Relaxed structures: CoPdNi2Ge4

In CoPdNi2Ge4, every Pd atom was replaced by Ru, Ag, Ir or Au. Each began in the structure of CoPdNi2Ge4, and the atoms and the lattice relaxed within its symmetry.

CoPdNi2Ge4 (Pm), relaxed in PBE (CP2K):
{"group": "Pm", "cell": {"a": 5.566, "b": 3.429, "c": 6.052, "beta": 90.33}, "sites": [["Co", "1b", 0.4981, 0.5, 0.6862], ["Ge", "1a", 0.2088, 0, 0.5712], ["Ge", "1a", 0.6696, 0, 0.9219], ["Ge", "1b", 0.316, 0.5, 0.0906], ["Ge", "1b", 0.8035, 0.5, 0.4146], ["Ni", "1a", 0.5097, 0, 0.3062], ["Ni", "1a", 0.9993, 0, 0.1971], ["Pd", "1b", 0.995, 0.5, 0.8123]]}

CoRuNi2Ge4 (Pm), relaxed in PBE (CP2K):
{"group": "Pm", "cell": {"a": 5.626, "b": 3.243, "c": 6.184, "beta": 90.28}, "sites": [["Co", "1b", 0.4971, 0.5, 0.6932], ["Ge", "1a", 0.2045, 0, 0.5646], ["Ge", "1a", 0.6815, 0, 0.9286], ["Ge", "1b", 0.3093, 0.5, 0.0768], ["Ge", "1b", 0.8071, 0.5, 0.4293], ["Ni", "1a", 0.5066, 0, 0.3055], ["Ni", "1a", 0.998, 0, 0.1953], ["Ru", "1b", 0.996, 0.5, 0.8068]]}

CoAgNi2Ge4 (Pm), relaxed in PBE (CP2K):
{"group": "Pm", "cell": {"a": 5.586, "b": 3.543, "c": 6.047, "beta": 90.72}, "sites": [["Ag", "1b", 0.9914, 0.5, 0.8171], ["Co", "1b", 0.5007, 0.5, 0.681], ["Ge", "1a", 0.2204, 0, 0.5663], ["Ge", "1a", 0.6515, 0, 0.9199], ["Ge", "1b", 0.3178, 0.5, 0.1085], ["Ge", "1b", 0.8015, 0.5, 0.4033], ["Ni", "1a", 0.519, 0, 0.3052], ["Ni", "1a", 0.9977, 0, 0.1987]]}

CoIrNi2Ge4 (Pm), relaxed in PBE (CP2K):
{"group": "Pm", "cell": {"a": 5.384, "b": 3.539, "c": 6.027, "beta": 90.03}, "sites": [["Co", "1b", 0.4957, 0.5, 0.2999], ["Ge", "1a", 0.2032, 0, 0.4202], ["Ge", "1a", 0.6802, 0, 0.0853], ["Ge", "1b", 0.3126, 0.5, 0.9086], ["Ge", "1b", 0.8045, 0.5, 0.5865], ["Ir", "1b", 0.9958, 0.5, 0.1976], ["Ni", "1a", 0.0004, 0, 0.8064], ["Ni", "1a", 0.5076, 0, 0.6956]]}

CoAuNi2Ge4 (Pm), relaxed in PBE (CP2K):
{"group": "Pm", "cell": {"a": 5.517, "b": 3.586, "c": 6.044, "beta": 90.58}, "sites": [["Au", "1b", 0.9945, 0.5, 0.814], ["Co", "1b", 0.501, 0.5, 0.6835], ["Ge", "1a", 0.2165, 0, 0.5685], ["Ge", "1a", 0.6548, 0, 0.9191], ["Ge", "1b", 0.3175, 0.5, 0.1098], ["Ge", "1b", 0.8005, 0.5, 0.4017], ["Ni", "1a", 0.5164, 0, 0.3041], ["Ni", "1a", 0.9987, 0, 0.1993]]}
